Crystal record: SbBAs2 (P3m1)

This crystal was derived from AlBN2 (P3m1; itself made from BN by substitution) by replacing Al by Sb, then replacing N by As.

Method
VASP relaxed the cell in rev-vdW-DF2, with PBE PAW potentials (B, As, Sb), a 520 eV cutoff, Gaussian smearing of 0.1 eV.

Computing times, on virtual CPUs of a shared server
Method | k-points | One run
rev-vdW-DF2 (VASP) | 10×10×1 | 3.3 min on 2 CPUs
SCAN (VASP) | 10×10×1 | 33 min on 1 CPU
One run is the wall time to compute the 12-atom cell from scratch, at fixed geometry with those k-points, plus any analysis of its bands, orbitals and charges, which differs between methods.

A machine-learned potential finds that this structure, once disturbed, distorts and gains at least 8 meV per atom. The density of states is a broadened average over interpolated bands, and can be 20% or more from the value at the Fermi level itself.

Structure
The crystal is trigonal (P3m1). Its primitive cell in POSCAR format:
SbBAs2
1.0
3.5194 0 0
-1.7597 3.0479 0
0 0 25.2128
B As Sb
3 6 3
Direct
0.3333 0.6667 0.1504
0 0 0.305
0 0 0.6573
0.3333 0.6667 0.0667
0.6667 0.3333 0.1753
0.3333 0.6667 0.3035
0.6667 0.3333 0.5302
0.3333 0.6667 0.6583
0.6667 0.3333 0.8812
0 0 0.9974
0.3333 0.6667 0.4623
0.3333 0.6667 0.8123

Properties
Property | rev-vdW-DF2
Formation energy (eV/atom) | 0.372
Volume per atom (Å³) | 22.54
Density of states within 0.4 eV of E_F (states/eV per atom) | 0.29

It has no band gap in rev-vdW-DF2, and the states at the Fermi level are mainly As p and Sb p.

Stability
In rev-vdW-DF2 it is unstable against its elements.